Crystal record: MoCr2C (Cmcm)

The starting structure is a calculated one from the Alexandria database (agm003622448).

Structure relaxed by r2SCAN in the program VASP. Relaxed separately: PBEsol (VASP) and the machine-learned potential PET-OMat-S.

Computing times, on virtual CPUs of a shared Intel Xeon server
Method | k-points | One run
r2SCAN (VASP) | 13×13×6 | not given
r2SCAN (GPAW) | 13×13×6 | 6.6 min on 8 CPUs
PBEsol (VASP) | 13×13×6 | not given
TM (VASP) | 13×13×6 | not given
rSCAN (VASP) | 13×13×6 | not given
PET-OMat-S | n/a | under 1 s on 1 CPU
One run is the wall time to compute the 8-atom cell from scratch, at fixed geometry with those k-points, plus any analysis of its bands, orbitals and charges, which differs between methods.

The properties listed below are for a state with no moment on Cr. The formation energy's elemental references include diamond-cubic C. The density of states is a broadened average over interpolated bands, and can be 20% or more from the value at the Fermi level itself. The k-mesh alone can make changes of about 3% in the density of states, so its trend here is hardly resolved.

Method | Formation energy (eV/atom) | Volume per atom (Å³) | Bulk modulus (GPa) | Density of states at E_F (states/eV per atom)
r2SCAN | 0.069 | 10.48 | n/a | 0.70
PBEsol | −0.119 | 10.32 | n/a | 0.72
PET-OMat-S | −0.078 | 10.62 | 291 | n/a

It has no band gap in r2SCAN, and the states at the Fermi level are mainly Cr d and Mo d.

At 0 K, PET-OMat-S finds no imaginary vibration in a supercell of 64 atoms. In r2SCAN it is unstable against its elements.

The crystal is orthorhombic (Cmcm). Its primitive cell in fractional coordinates:
a, b, c = 4.51, 4.51, 6.707 Å; α, β, γ = 90°, 90°, 142.1°
C 0.2348 0.7652 0.25
C 0.7652 0.2348 0.75
Cr 0.6498 0.3502 0.0587
Cr 0.3502 0.6498 0.9413
Cr 0.3502 0.6498 0.5587
Cr 0.6498 0.3502 0.4413
Mo 0.9406 0.0594 0.25
Mo 0.0594 0.9406 0.75